Crystal record: VSnZrSe6 (P3m1)

This crystal was built from VSnPtSe6 (P3m1; itself made from SnSe2 by substitution) by replacing Pt by Zr.

Structure relaxed by rev-vdW-DF2 in the program VASP.

Computing times, on virtual CPUs of a shared server
Method | k-points | One run
rev-vdW-DF2 (VASP) | 9×9×2 | 2.9 min on 16 CPUs
One run is the wall time to compute the 9-atom cell from scratch, at fixed geometry with those k-points, plus any analysis of its bands, orbitals and charges, which differs between methods.

A machine-learned potential finds that this structure, once disturbed, distorts and gains at least 13 meV per atom. The density of states is a broadened average over interpolated bands, and can be 20% or more from the value at the Fermi level itself. The spins were started parallel, and another order may lie lower.

The crystal is trigonal (P3m1). Its primitive cell in POSCAR format:
VSnZrSe6
1.0
1.8532 3.2098 0
1.8532 -3.2098 0
0 0 -17.9734
V Se Sn Zr
1 6 1 1
Direct
0 0 0.6668
0.6667 0.3333 0.2479
0.3333 0.6667 0.0837
0.6667 0.3333 0.5885
0.3333 0.6667 0.4317
0.6667 0.3333 0.903
0.3333 0.6667 0.7453
0 0 0.3397
0 0 0.9934

Formation energy (eV/atom): rev-vdW-DF2 gives −0.748
Spin moment per atom (μB): rev-vdW-DF2 gives 0.12
Volume per atom (Å³): rev-vdW-DF2 gives 23.76
Density of states at E_F (states/eV per atom): rev-vdW-DF2 gives 0.38

It has no band gap in rev-vdW-DF2, and the states at the Fermi level are mainly V d and Se p.